Relaxed structures: Ga4AlSb5

In Ga4AlSb5, every Sb atom was replaced by N, P or As. Each began in the structure of Ga4AlSb5, and the atoms and the lattice relaxed within its symmetry.

Ga4AlSb5 (I-4), relaxed in HSE06 (our DFT code):
{"group": "I-4", "cell": {"a": 9.717, "c": 6.146}, "sites": [["Al", "2d", 0, 0.5, 0.75], ["Ga", "8g", 0.1, 0.1996, 0.2502], ["Sb", "2a", 0, 0, 0], ["Sb", "8g", 0.1003, 0.7004, 0.4989]]}

Ga4AlSb5 (I-4), relaxed in LDA (VASP):
{"group": "I-4", "cell": {"a": 9.603, "c": 6.073}, "sites": [["Al", "2d", 0, 0.5, 0.75], ["Ga", "8g", 0.1, 0.1992, 0.2502], ["Sb", "2a", 0, 0, 0], ["Sb", "8g", 0.1008, 0.7013, 0.4974]]}

Ga4AlSb5 (I-4), relaxed in HISS (our DFT code):
{"group": "I-4", "cell": {"a": 9.656, "c": 6.108}, "sites": [["Al", "2d", 0, 0.5, 0.75], ["Ga", "8g", 0.1, 0.1994, 0.2503], ["Sb", "2a", 0, 0, 0], ["Sb", "8g", 0.1005, 0.7008, 0.4982]]}

Ga4AlN5 (I-4), relaxed in HSE06 (our DFT code):
{"group": "I-4", "cell": {"a": 7.068, "c": 4.471}, "sites": [["Al", "2d", 0, 0.5, 0.75], ["Ga", "8g", 0.1006, 0.2012, 0.2501], ["N", "2a", 0, 0, 0], ["N", "8g", 0.0971, 0.6956, 0.5068]]}

Ga4AlN5 (I-4), relaxed in LDA (VASP):
{"group": "I-4", "cell": {"a": 7.018, "c": 4.439}, "sites": [["Al", "2d", 0, 0.5, 0.75], ["Ga", "8g", 0.1005, 0.201, 0.2503], ["N", "2a", 0, 0, 0], ["N", "8g", 0.0975, 0.696, 0.506]]}

Ga4AlN5 (I-4), relaxed in HISS (our DFT code):
{"group": "I-4", "cell": {"a": 7.023, "c": 4.443}, "sites": [["Al", "2d", 0, 0.5, 0.75], ["Ga", "8g", 0.1005, 0.2011, 0.2501], ["N", "2a", 0, 0, 0], ["N", "8g", 0.0974, 0.696, 0.5063]]}

Ga4AlP5 (I-4), relaxed in HSE06 (our DFT code):
{"group": "I-4", "cell": {"a": 8.645, "c": 5.468}, "sites": [["Al", "2d", 0, 0.5, 0.75], ["Ga", "8g", 0.1, 0.1999, 0.2501], ["P", "2a", 0, 0, 0], ["P", "8g", 0.0999, 0.6999, 0.5]]}

Ga4AlP5 (I-4), relaxed in LDA (VASP):
{"group": "I-4", "cell": {"a": 8.548, "c": 5.406}, "sites": [["Al", "2d", 0, 0.5, 0.75], ["Ga", "8g", 0.1, 0.1995, 0.2501], ["P", "2a", 0, 0, 0], ["P", "8g", 0.1004, 0.7007, 0.4986]]}

Ga4AlP5 (I-4), relaxed in HISS (our DFT code):
{"group": "I-4", "cell": {"a": 8.594, "c": 5.436}, "sites": [["Al", "2d", 0, 0.5, 0.75], ["Ga", "8g", 0.1, 0.1997, 0.2501], ["P", "2a", 0, 0, 0], ["P", "8g", 0.1002, 0.7003, 0.4994]]}

Ga4AlAs5 (I-4), relaxed in HSE06 (our DFT code) (doubtful: two programs disagree under PBEsol):
{"group": "I-4", "cell": {"a": 8.986, "c": 5.683}, "sites": [["Al", "2d", 0, 0.5, 0.75], ["As", "2a", 0, 0, 0], ["As", "8g", 0.0999, 0.6998, 0.5001], ["Ga", "8g", 0.1, 0.1999, 0.2502]]}

Ga4AlAs5 (I-4), relaxed in HISS (our DFT code):
{"group": "I-4", "cell": {"a": 8.925, "c": 5.645}, "sites": [["Al", "2d", 0, 0.5, 0.75], ["As", "2a", 0, 0, 0], ["As", "8g", 0.1001, 0.7001, 0.4995], ["Ga", "8g", 0.1, 0.1997, 0.2503]]}
